Relaxed structures: PbZrO3

The crystal structure of PbZrO3 was changed from Pm-3m to Amm2 or Pnma. The composition was held, and the atoms and the lattice relaxed within each structure's symmetry.

PbZrO3 (Pm-3m), unstable to distortion according to a learned potential, relaxed in vdW-DF-cx (SIESTA):
{"group": "Pm-3m", "cell": {"a": 4.157}, "sites": [["O", "3d", 0, 0, 0.5], ["Pb", "1b", 0.5, 0.5, 0.5], ["Zr", "1a", 0, 0, 0]]}

PbZrO3 (Amm2), unstable to distortion according to a learned potential, relaxed in vdW-DF-cx (SIESTA):
{"group": "Amm2", "cell": {"a": 4.144, "b": 5.881, "c": 5.977}, "sites": [["O", "2a", 0, 0, 0.5519], ["O", "4e", 0.5, 0.2358, 0.7909], ["Pb", "2a", 0, 0, 0.964], ["Zr", "2b", 0.5, 0, 0.5093]]}

PbZrO3 (Pnma), unstable to distortion according to a learned potential, relaxed in vdW-DF-cx (SIESTA):
{"group": "Pnma", "cell": {"a": 5.849, "b": 8.279, "c": 5.847}, "sites": [["O", "4c", 0.01, 0.75, 0.0645], ["O", "8d", 0.2161, 0.5334, 0.7159], ["Pb", "4c", 0.0194, 0.25, 0.4961], ["Zr", "4a", 0, 0, 0]]}
